Relaxed structures: MnCoP

Films of MnCoP with (010) faces were cut to different thicknesses. Each has the bulk's composition, and bare surfaces. The in-plane lattice was held at the bulk's, and all atoms relaxed.

MnCoP (Pnma), spin-polarized, relaxed in PBE (GPAW):
{"group": "Pnma", "cell": {"a": 5.895, "b": 3.458, "c": 6.687}, "sites": [["Co", "4c", 0.142, 0.75, 0.9346], ["Mn", "4c", 0.0278, 0.75, 0.3327], ["P", "4c", 0.2342, 0.25, 0.1261]]}

The (010) surface of MnCoP (Pnma), 3.4 Å film, spin-polarized, relaxed in PBE (GPAW):
12
Lattice="6.6876 0 0 0 5.8942 0 0 0 14.7241" pbc="T T F"
P 0.755 1.384 6.347
P 2.589 4.332 6.347
Co 2.88 2.107 6.592
Co 0.464 5.054 6.592
Mn 5.529 2.745 6.737
Mn 4.502 5.692 6.737
Mn 2.185 0.202 7.987
Mn 1.159 3.149 7.987
Co 6.223 0.84 8.132
Co 3.808 3.787 8.132
P 4.099 1.563 8.377
P 5.933 4.51 8.377

The (010) surface of MnCoP (Pnma), 5.2 Å film, spin-polarized, relaxed in PBE (GPAW):
18
Lattice="6.6876 0 0 0 5.8942 0 0 0 16.4482" pbc="T T F"
P 0.846 1.388 6.425
P 2.498 4.336 6.425
Co 2.903 2.154 6.543
Co 0.441 5.101 6.543
Mn 5.61 2.733 6.631
Mn 4.422 5.68 6.631
Mn 2.157 0.146 8.224
Co 6.206 0.854 8.224
P 4.104 1.561 8.224
Mn 1.187 3.093 8.224
Co 3.826 3.802 8.224
P 5.927 4.508 8.224
Mn 5.61 2.733 9.817
Mn 4.422 5.68 9.817
Co 2.903 2.154 9.905
Co 0.441 5.101 9.905
P 0.846 1.388 10.023
P 2.498 4.336 10.023

The (010) surface of MnCoP (Pnma), 6.9 Å film, spin-polarized, relaxed in PBE (GPAW):
24
Lattice="6.6876 0 0 0 5.8942 0 0 0 18.1724" pbc="T T F"
P 0.859 1.377 6.425
P 2.485 4.325 6.425
Co 2.909 2.152 6.538
Co 0.435 5.099 6.538
Mn 5.607 2.727 6.603
Mn 4.424 5.674 6.603
Mn 2.186 0.156 8.208
Co 6.222 0.847 8.222
P 4.138 1.559 8.225
Mn 1.158 3.103 8.208
Co 3.809 3.794 8.222
P 5.893 4.506 8.225
P 0.794 1.388 9.948
P 2.55 4.335 9.948
Co 2.878 2.1 9.95
Mn 5.53 2.791 9.965
Co 0.465 5.048 9.95
Mn 4.502 5.738 9.965
Mn 2.264 0.22 11.569
Co 6.253 0.795 11.635
Mn 1.08 3.167 11.569
Co 3.779 3.742 11.635
P 4.203 1.57 11.747
P 5.828 4.517 11.747
